Relaxed structures: Nb3MoCo12

Biaxial strain was applied to Nb3MoCo12 in the (001) plane. Positive strain is tensile. The atoms and the rest of the lattice relaxed, so that the only stress is the imposed one.

Nb3MoCo12 (P4/mmm), -1% biaxial strain in the (001) plane, relaxed in PBE (VASP):
{"group": "P4/mmm", "cell": {"a": 7.166, "c": 3.648}, "sites": [["Co", "4j", 0.2468, 0.2468, 0], ["Co", "4m", 0, 0.2448, 0.5], ["Co", "4o", 0.2491, 0.5, 0.5], ["Mo", "1a", 0, 0, 0], ["Nb", "1c", 0.5, 0.5, 0], ["Nb", "2f", 0, 0.5, 0]]}

Nb3MoCo12 (P4/mmm), +1% biaxial strain in the (001) plane, relaxed in PBE (VASP):
{"group": "P4/mmm", "cell": {"a": 7.311, "c": 3.582}, "sites": [["Co", "4j", 0.2466, 0.2466, 0], ["Co", "4m", 0, 0.2442, 0.5], ["Co", "4o", 0.2493, 0.5, 0.5], ["Mo", "1a", 0, 0, 0], ["Nb", "1c", 0.5, 0.5, 0], ["Nb", "2f", 0, 0.5, 0]]}

Nb3MoCo12 (P4/mmm), +2% biaxial strain in the (001) plane, relaxed in PBE (VASP):
{"group": "P4/mmm", "cell": {"a": 7.383, "c": 3.55}, "sites": [["Co", "4j", 0.2466, 0.2466, 0], ["Co", "4m", 0, 0.2438, 0.5], ["Co", "4o", 0.2493, 0.5, 0.5], ["Mo", "1a", 0, 0, 0], ["Nb", "1c", 0.5, 0.5, 0], ["Nb", "2f", 0, 0.5, 0]]}

Nb3MoCo12 (P4/mmm), +2% biaxial strain in the (001) plane, other dimensions held, relaxed in PBE (VASP):
{"group": "P4/mmm", "cell": {"a": 7.383, "c": 3.615}, "sites": [["Co", "4j", 0.2464, 0.2464, 0], ["Co", "4m", 0, 0.2437, 0.5], ["Co", "4o", 0.2493, 0.5, 0.5], ["Mo", "1a", 0, 0, 0], ["Nb", "1c", 0.5, 0.5, 0], ["Nb", "2f", 0, 0.5, 0]]}
